La2RuTiO6 (R-3)

This crystal was built from Bi2RuFeO6 (R3; itself made from BiFeO3 by substitution) by replacing Bi by La, then replacing Fe by Ti.

Method
VASP relaxed the cell in PBE, with PBE PAW potentials (O, Ti_sv, Ru_pv, La), a 520 eV cutoff, Gaussian smearing of 0.1 eV. That geometry also served for MS2 (VASP). A copy was also relaxed with the machine-learned potential PET-OMat-S.

Computing times, on virtual CPUs of a shared server
Method | k-points | One run
PBE (VASP) | 7×7×7 | 2.9 min on 2 CPUs
MS2 (VASP) | 7×7×7 | 6.4 min on 2 CPUs
PET-OMat-S | n/a | under 1 s on 1 CPU
One run is the wall time to compute the 10-atom cell from scratch, at fixed geometry with those k-points, plus any analysis of its bands, orbitals and charges, which differs between methods.

Properties
Property | Method and value
Band gap (eV) | PBE gives 0.90, MS2 gives 1.37
Formation energy (eV/atom) | PBE gives −2.780
Volume per atom (Å³) | PBE gives 12.46, PET-OMat-S gives 12.44
Bulk modulus (GPa) | PET-OMat-S gives 179
Harmonic-mean electron mass (m_e) | PBE gives 0.861

In PBE the gap is indirect; the valence edge is mainly Ru d and O p; the conduction edge is mainly Ti d and Ru d.

Stability
At 0 K, PET-OMat-S finds no imaginary vibration in a supercell of 80 atoms.

Structure
data_La2RuTiO6
_symmetry_space_group_name_H-M 'R-3'
_symmetry_Int_Tables_number 148
_cell_length_a 5.71
_cell_length_b 5.71
_cell_length_c 13.236
_cell_angle_alpha 90
_cell_angle_beta 90
_cell_angle_gamma 120
loop_
_atom_site_label
_atom_site_fract_x
_atom_site_fract_y
_atom_site_fract_z
O1 0.0805 0.3184 0.0832
Ti1 0 0 0
Ru1 0 0 0.5
La1 0 0 0.2526

Ti has 6 O at 1.97 Å; Ru has 6 O at 2.09 Å.